Relaxed structures: Hf6TiC7

One point defect at a time was put into Hf6TiC7: Hf vacancy (site 3 of 3); H interstitial. The perfect cell has 42 atoms. Its lattice was held, and the atoms relaxed.

A neutral Hf vacancy (site 3 of 3) in Hf6TiC7 (R-3m), 42-atom cell, relaxed in r2SCAN:
41
Lattice="4.8823 -2.8188 0 0 5.6376 0 1.6274 0.9396 18.5646" pbc="T T T"
Ti 3.254 0 0.013
C 4.88 -0.938 1.23
C 3.255 1.877 1.23
C 1.63 4.7 1.228
Hf 1.614 0.948 2.567
Hf 4.896 0.948 2.567
Hf 3.256 3.742 2.567
C 3.255 0 3.937
C 1.627 2.819 3.888
C 4.883 2.819 3.888
Hf 4.859 -0.926 5.288
Hf 3.255 1.852 5.288
Hf 1.652 4.712 5.288
C 1.534 0.994 6.538
C 4.975 0.993 6.537
C 3.255 3.651 6.538
Hf 1.627 2.819 7.937
Hf 4.882 2.819 7.937
C 4.976 -0.994 9.335
C 3.255 1.987 9.335
C 1.534 4.644 9.335
Hf 1.65 0.926 10.588
Hf 4.858 0.926 10.587
Hf 3.255 3.785 10.588
C 3.255 0 11.937
C 1.627 2.819 11.987
C 4.882 2.819 11.987
Hf 4.896 -0.949 13.309
Hf 3.254 1.896 13.309
Hf 1.613 4.69 13.309
C 1.628 0.939 14.654
C 4.882 0.939 14.656
C 3.255 3.759 14.654
Hf 3.256 0 16
Hf 1.627 2.819 16.012
Hf 4.882 2.818 16.012
C 4.883 -0.943 17.34
C 3.252 1.882 17.34
C 1.629 4.699 17.341
Ti 1.629 0.939 18.562
Ti 3.255 3.76 18.562

A neutral Hf vacancy (site 3 of 3) in Hf6TiC7 (R-3m), 42-atom cell, relaxed in PBEsol (doubtful: it relaxed to a cell whose proportions differ from the given one's by over 8%):
41
Lattice="4.8478 -2.7989 0 0 5.5977 0 1.6159 0.933 18.4222" pbc="T T T"
Ti 3.231 0 0.01
C 4.846 -0.932 1.215
C 3.232 1.864 1.215
C 1.618 4.666 1.213
Hf 1.604 0.94 2.539
Hf 4.859 0.94 2.539
Hf 3.232 3.718 2.539
C 3.232 0 3.904
C 1.616 2.799 3.864
C 4.848 2.799 3.864
Hf 4.827 -0.921 5.237
Hf 3.232 1.842 5.237
Hf 1.637 4.677 5.236
C 1.536 0.979 6.496
C 4.927 0.979 6.496
C 3.232 3.64 6.496
Hf 1.616 2.799 7.875
Hf 4.848 2.799 7.875
C 4.928 -0.979 9.253
C 3.232 1.958 9.253
C 1.536 4.619 9.254
Hf 1.636 0.921 10.515
Hf 4.827 0.921 10.515
Hf 3.232 3.755 10.515
C 3.232 0 11.846
C 1.616 2.799 11.887
C 4.848 2.799 11.887
Hf 4.86 -0.94 13.213
Hf 3.232 1.88 13.213
Hf 1.604 4.658 13.213
C 1.616 0.933 14.544
C 4.847 0.933 14.545
C 3.232 3.732 14.544
Hf 3.232 0 15.883
Hf 1.615 2.799 15.893
Hf 4.848 2.798 15.893
C 4.848 -0.936 17.216
C 3.23 1.868 17.216
C 1.617 4.666 17.215
Ti 1.617 0.933 18.419
Ti 3.232 3.733 18.419

A neutral H interstitial in Hf6TiC7 (R-3m), 42-atom cell, relaxed in r2SCAN:
43
Lattice="4.8823 -2.8188 0 0 5.6376 0 1.6274 0.9396 18.5646" pbc="T T T"
H 0.039 1.901 0.157
C 3.293 1.901 1.213
C 1.665 4.72 1.213
C 4.92 -0.918 1.285
Hf 1.669 0.959 2.58
Hf 4.92 0.966 2.58
Hf 3.289 3.778 2.58
C 3.296 0.02 3.901
C 1.662 2.839 3.901
C 4.92 2.844 3.901
Hf 4.92 -0.918 5.262
Hf 3.293 1.901 5.262
Hf 1.665 4.72 5.262
C 1.666 0.961 6.59
C 4.92 0.962 6.59
C 3.292 3.78 6.59
Hf 3.293 0.022 7.941
Hf 1.665 2.841 7.941
Hf 4.92 2.841 7.941
C 4.92 -0.918 9.278
C 3.293 1.901 9.278
C 1.665 4.72 9.278
Hf 1.665 0.961 10.62
Hf 4.92 0.962 10.62
Hf 3.293 3.781 10.62
C 3.293 0.022 11.964
C 1.665 2.841 11.966
C 4.92 2.841 11.964
Hf 4.921 -0.917 13.299
Hf 3.292 1.902 13.299
Hf 1.665 4.719 13.299
C 1.665 0.961 14.652
C 4.919 0.962 14.652
C 3.294 3.781 14.652
Hf 3.293 0.022 15.973
Hf 1.665 2.841 15.995
Hf 4.92 2.841 15.973
C 4.917 -0.919 17.334
C 3.295 1.9 17.334
C 1.666 4.723 17.334
Ti 4.823 1.017 18.545
Ti 3.39 3.836 18.544
Ti 1.665 6.488 18.545

A neutral H interstitial in Hf6TiC7 (R-3m), 42-atom cell, relaxed in PBEsol (doubtful: it relaxed to a cell whose proportions differ from the given one's by over 8%):
43
Lattice="4.8478 -2.7989 0 0 5.5977 0 1.6159 0.9329 18.4222" pbc="T T T"
H 0.039 1.888 0.097
C 3.269 1.888 1.203
C 1.653 4.686 1.203
C 4.885 -0.911 1.256
Hf 1.657 0.952 2.554
Hf 4.885 0.959 2.554
Hf 3.266 3.751 2.554
C 3.272 0.02 3.871
C 1.651 2.819 3.871
C 4.885 2.824 3.871
Hf 4.885 -0.911 5.217
Hf 3.269 1.888 5.217
Hf 1.653 4.686 5.217
C 1.654 0.954 6.54
C 4.885 0.955 6.54
C 3.269 3.753 6.54
Hf 3.269 0.022 7.878
Hf 1.653 2.82 7.879
Hf 4.885 2.821 7.878
C 4.885 -0.911 9.208
C 3.269 1.888 9.208
C 1.653 4.686 9.208
Hf 1.654 0.954 10.54
Hf 4.885 0.955 10.54
Hf 3.27 3.754 10.54
C 3.269 0.022 11.875
C 1.654 2.821 11.877
C 4.885 2.821 11.875
Hf 4.886 -0.911 13.202
Hf 3.269 1.888 13.202
Hf 1.654 4.686 13.202
C 1.654 0.954 14.544
C 4.885 0.955 14.544
C 3.27 3.754 14.543
Hf 3.269 0.022 15.862
Hf 1.653 2.821 15.875
Hf 4.885 2.82 15.862
C 4.886 -0.911 17.207
C 3.269 1.888 17.207
C 1.654 4.686 17.207
Ti 4.803 1.002 18.409
Ti 3.352 3.801 18.409
Ti 1.653 6.457 18.409
